Cubic CdAgZn2 from first principles

CdAgZn2 was built from MgAuZn2 (Fm-3m; itself made from AuAgCd2 by substitution) by replacing Au by Ag, then replacing Mg by Cd.

The geometry is from PBEsol (GPAW, 550 eV cutoff) under symmetry constraints. Values from the machine-learned potential MACE-MPA-0 follow a separate relaxation.

Computing times, on virtual CPUs of a shared server
Method | k-points | One run
PBEsol (GPAW) | 10×10×10 | 88 s on 2 CPUs
r2SCAN (GPAW) | 10×10×10 | 3.2 min on 2 CPUs
MACE-MPA-0 | n/a | under 1 s on 1 CPU
One run is the wall time to compute the 4-atom cell from scratch, at fixed geometry with those k-points, plus any analysis of its bands, orbitals and charges, which differs between methods.

A machine-learned potential finds that this structure, once disturbed, distorts and gains at least 41 meV per atom. The density of states is a broadened average over interpolated bands, and can be 20% or more from the value at the Fermi level itself. The Fermi velocity is from interpolated bands, which at times puts it 10 to 20% too low.

Formation energy (eV/atom): PBEsol gives 0.031, MACE-MPA-0 gives 0.044
Volume per atom (Å³): PBEsol gives 16.01, MACE-MPA-0 gives 17.18
Density of states at E_F (states/eV per atom): PBEsol gives 0.18
Highest phonon at Γ (cm⁻¹): MACE-MPA-0 gives 125
Mean Fermi velocity (10⁵ m/s): PBEsol gives 15.8

It has no band gap in PBEsol. Local-orbital PBE in the program SIESTA disagrees on the highest TO phonon at Γ, giving 182 cm⁻¹.

At 0 K, local-orbital PBE in the program SIESTA finds almost no stiffness against one strain. In PBEsol it is unstable against its elements.

data_CdAgZn2
_symmetry_space_group_name_H-M 'Fm-3m'
_symmetry_Int_Tables_number 225
_cell_length_a 6.351
_cell_length_b 6.351
_cell_length_c 6.351
_cell_angle_alpha 90
_cell_angle_beta 90
_cell_angle_gamma 90
loop_
_atom_site_label
_atom_site_fract_x
_atom_site_fract_y
_atom_site_fract_z
Cd1 0 0 0
Zn1 0.25 0.25 0.25
Ag1 0 0 0.5